Hf4ZrSe8Te2 (Cm)

The starting structure is that of HfSe2 (P-3m1), with 1/5 of the Se replaced by Te and 1/5 of the Hf replaced by Zr in one ordered arrangement.

Method
r2SCAN+D3(BJ): meta-GGA DFT (our DFT code), gave the structure
HSE06+D3(BJ): hybrid DFT (our DFT code), at the r2SCAN+D3(BJ) geometry
rVV10: plane-wave DFT (our DFT code), relaxed for itself
HSE03: hybrid DFT (our DFT code), at the r2SCAN+D3(BJ) geometry

Computing times, on virtual CPUs of a shared AMD EPYC server
Method | k-points | One run
r2SCAN+D3(BJ) (our DFT code) | 9×4×9 | 2.9 min on 6 CPUs
r2SCAN+D3(BJ) (VASP) | 9×4×9 | not given
rVV10 (our DFT code) | 9×4×9 | 2.4 min on 4 CPUs
r2SCAN+D3(BJ)-ATM (our DFT code) | 9×4×9 | 2.4 min on 4 CPUs
HSE06+D3(BJ) (our DFT code) | 5×2×5 | 98 s on 8 CPUs
HSE03 (our DFT code) | 5×2×5 | 68 s on 8 CPUs
One run is the wall time to compute the 15-atom cell from scratch, at fixed geometry with those k-points, plus any analysis of its bands, orbitals and charges, which differs between methods.

Spin-orbit coupling is left out of the properties listed below, though the crystal holds Te. HSE03 is the screened hybrid HSE with about the range that was first printed for it, which is shorter than HSE06's. The density of states is a broadened average over interpolated bands, and can be 20% or more from the value at the Fermi level itself.

Structure
data_Hf4ZrSe8Te2
_symmetry_space_group_name_H-M 'Cm'
_symmetry_Int_Tables_number 8
_cell_length_a 23.546
_cell_length_b 3.8
_cell_length_c 9.129
_cell_angle_alpha 90
_cell_angle_beta 103.12
_cell_angle_gamma 90
loop_
_atom_site_label
_atom_site_fract_x
_atom_site_fract_y
_atom_site_fract_z
Se1 0.6843 0 0.3912
Se2 0.1157 0 0.0139
Se3 0.2805 0 0.1857
Se4 0.7186 0 0.8162
Se5 0.8847 0 0.9823
Se6 0.3155 0 0.6106
Se7 0.9115 0 0.4098
Se8 0.0884 0 0.592
Zr1 0.395 0 0.194
Te1 0.4793 0 0.7599
Te2 0.5214 0 0.2391
Hf1 0.0002 0 0.9994
Hf2 0.605 0 0.8047
Hf3 0.2019 0 0.6031
Hf4 0.7982 0 0.398

Properties
Property | Method and value
Band gap (eV) | r2SCAN+D3(BJ) gives 0.09, HSE06+D3(BJ) gives 0.36, rVV10 gives 0.00, HSE03 gives 0.22
Formation energy (eV/atom) | r2SCAN+D3(BJ) gives −1.438, rVV10 gives −1.175
Volume per atom (Å³) | r2SCAN+D3(BJ) gives 26.52, rVV10 gives 27.01
Density of states within 0.4 eV of E_F (states/eV per atom) | rVV10 gives 0.20